Magnetic moments of Sr3CoMnO6 (R-3c)

The starting structure is that of Sr3InNiO6 (R-3c), with Ni replaced by Co, and In replaced by Mn.

Method
VASP relaxed the atoms and the lattice in PBE+U, with PBE PAW potentials (O, Mn_pv, Co, Sr_sv), a 520 eV cutoff, Gaussian smearing of 0.05 eV, U = 3.9 eV on Mn d, U = 3.32 eV on Co d and 4×4×4 k-points along the computed cell's own vectors. r2SCAN was run once at that geometry, with no U, from the same starting spins. The spins are collinear and spin–orbit coupling is left out, so no moment has an orbital part. An atom's moment is the part within a sphere round it, so the atoms' moments needn't add up to the cell's. In a test, such moments on V to Ni lay typically 0.2 to 0.4 μB from measured ordered moments. In a test, a search of spin orders like the one below ended with antiparallel spins for three in four known antiferromagnets, and with parallel ones for seven in eight ferromagnets.

Computing times, on virtual CPUs of a shared Intel Xeon server
Method | k-points | Work | Runs | Total CPU time
PBE+U (VASP) | 4×4×4 | 1 cell of 22 atoms, relaxed | 20 | 22 h
r2SCAN (VASP) | 4×4×4 | 1 cell of 22 atoms, fixed geometry | 1 | 41 min
A total includes any relaxation, mostly from another method's geometry, and further runs for band edges, spin states, other properties or references, whose cells and meshes can differ.

A machine-learned potential finds that the relaxed structure, once disturbed, distorts and gains about 21 meV per atom or more. In a metal, r2SCAN tends to overstate moments. The PBE+U formation energy is against the pure elements, each relaxed by the same method but with no U on Mn or Co. It includes the fitted corrections of Wang et al. (2021) that the Materials Project uses: −0.687 eV for each O, −1.668 eV for each Mn and −1.638 eV for each Co. In a test on known compounds, such values lay typically 0.05 eV per atom from measured enthalpies, and over 0.18 in one case of ten. It doesn't show whether the crystal is stable against other compounds.

Results
Property | Method and value
Net spin moment of the 22-atom cell | PBE+U gives 8.00 μB, r2SCAN gives 8.00 μB
Formation energy | PBE+U gives −2.490 eV/atom
Volume | PBE+U gives 13.19 Å³ per atom

In PBE+U the state given has parallel spins, and no gap or one of under 0.1 eV. Its spins started with sizes of 5 μB on Mn and 0.6 μB on Co. The crystal was first relaxed from a start with parallel spins, and one other pattern of signs was then tried at that geometry. The first state is the one given. The other had antiparallel spins that cancel, and lay 30 meV per atom of Mn above it. An order that wasn't tried may lie lower. The same was done from high starting moments on Co, which ended 29 meV per atom higher, with up to 1.1 μB on Co. The relaxation kept the symmetry of the atoms and their starting spins. Any distortions of under 0.02 Å were then averaged out.

Structure
The crystal is trigonal, R-3c (No. 167, hexagonal axes), with a = 9.618 Å, c = 10.865 Å. These and the sites are of the conventional cell, and the computed one has 22 atoms.

Element | Site | Position | Spin moment in PBE+U (μB) | Spin moment in r2SCAN (μB)
O | 36f | 0.1678, 0.1476, 0.1124 | −0.04 | 0.00
Mn | 6a | 0, 0, 1/4 | 4.17 | 3.93
Co | 6b | 0, 0, 0 | −0.08 | −0.12
Sr | 18e | 0, 0.6322, 1/4 | 0.00 | 0.00